Relaxed structures: InSb

In InSb, a fraction x of the In atoms was replaced by Al. Every composition used one cell of 8 atoms with 4 of these sites, and the atoms and the lattice relaxed.

InSb (F-43m), relaxed in SCAN+rVV10 (VASP):
{"group": "F-43m", "cell": {"a": 6.508}, "sites": [["In", "4a", 0, 0, 0], ["Sb", "4d", 0.25, 0.25, 0.75]]}

InSb (F-43m), relaxed in LAK (VASP):
{"group": "F-43m", "cell": {"a": 6.696}, "sites": [["In", "4a", 0, 0, 0], ["Sb", "4d", 0.25, 0.25, 0.75]]}

AlIn3Sb4 (P-43m), relaxed in r2SCAN (our DFT code):
{"group": "P-43m", "cell": {"a": 6.456}, "sites": [["Al", "1a", 0, 0, 0], ["In", "3c", 0, 0.5, 0.5], ["Sb", "4e", 0.2414, 0.2414, 0.7586]]}

AlIn3Sb4 (P-43m), relaxed in SCAN+rVV10 (VASP):
{"group": "P-43m", "cell": {"a": 6.411}, "sites": [["Al", "1a", 0, 0, 0], ["In", "3c", 0, 0.5, 0.5], ["Sb", "4e", 0.242, 0.242, 0.758]]}

AlIn3Sb4 (P-43m), relaxed in LAK (VASP):
{"group": "P-43m", "cell": {"a": 6.582}, "sites": [["Al", "1a", 0, 0, 0], ["In", "3c", 0, 0.5, 0.5], ["Sb", "4e", 0.2407, 0.2407, 0.7593]]}

AlInSb2 (P-4m2), relaxed in r2SCAN (our DFT code):
{"group": "P-4m2", "cell": {"a": 4.494, "c": 6.369}, "sites": [["Al", "1a", 0, 0, 0], ["In", "1c", 0.5, 0.5, 0.5], ["Sb", "2g", 0, 0.5, 0.7669]]}

AlInSb2 (P-4m2), relaxed in SCAN+rVV10 (VASP):
{"group": "P-4m2", "cell": {"a": 4.472, "c": 6.327}, "sites": [["Al", "1a", 0, 0, 0], ["In", "1c", 0.5, 0.5, 0.5], ["Sb", "2g", 0, 0.5, 0.7657]]}

AlInSb2 (P-4m2), relaxed in LAK (VASP):
{"group": "P-4m2", "cell": {"a": 4.573, "c": 6.495}, "sites": [["Al", "1a", 0, 0, 0], ["In", "1c", 0.5, 0.5, 0.5], ["Sb", "2g", 0, 0.5, 0.7678]]}

Al3InSb4 (P-43m), relaxed in r2SCAN (our DFT code):
{"group": "P-43m", "cell": {"a": 6.267}, "sites": [["Al", "3d", 0, 0, 0.5], ["In", "1b", 0.5, 0.5, 0.5], ["Sb", "4e", 0.2417, 0.2417, 0.2417]]}

Al3InSb4 (P-43m), relaxed in SCAN+rVV10 (VASP):
{"group": "P-43m", "cell": {"a": 6.245}, "sites": [["Al", "3d", 0, 0, 0.5], ["In", "1b", 0.5, 0.5, 0.5], ["Sb", "4e", 0.2423, 0.2423, 0.2423]]}

Al3InSb4 (P-43m), relaxed in LAK (VASP):
{"group": "P-43m", "cell": {"a": 6.369}, "sites": [["Al", "3d", 0, 0, 0.5], ["In", "1b", 0.5, 0.5, 0.5], ["Sb", "4e", 0.2414, 0.2414, 0.2414]]}

AlSb (F-43m), relaxed in r2SCAN (our DFT code):
{"group": "F-43m", "cell": {"a": 6.177}, "sites": [["Al", "4a", 0, 0, 0], ["Sb", "4d", 0.25, 0.25, 0.75]]}

AlSb (F-43m), relaxed in SCAN+rVV10 (VASP):
{"group": "F-43m", "cell": {"a": 6.162}, "sites": [["Al", "4a", 0, 0, 0], ["Sb", "4d", 0.25, 0.25, 0.75]]}

AlSb (F-43m), relaxed in LAK (VASP):
{"group": "F-43m", "cell": {"a": 6.267}, "sites": [["Al", "4a", 0, 0, 0], ["Sb", "4d", 0.25, 0.25, 0.75]]}
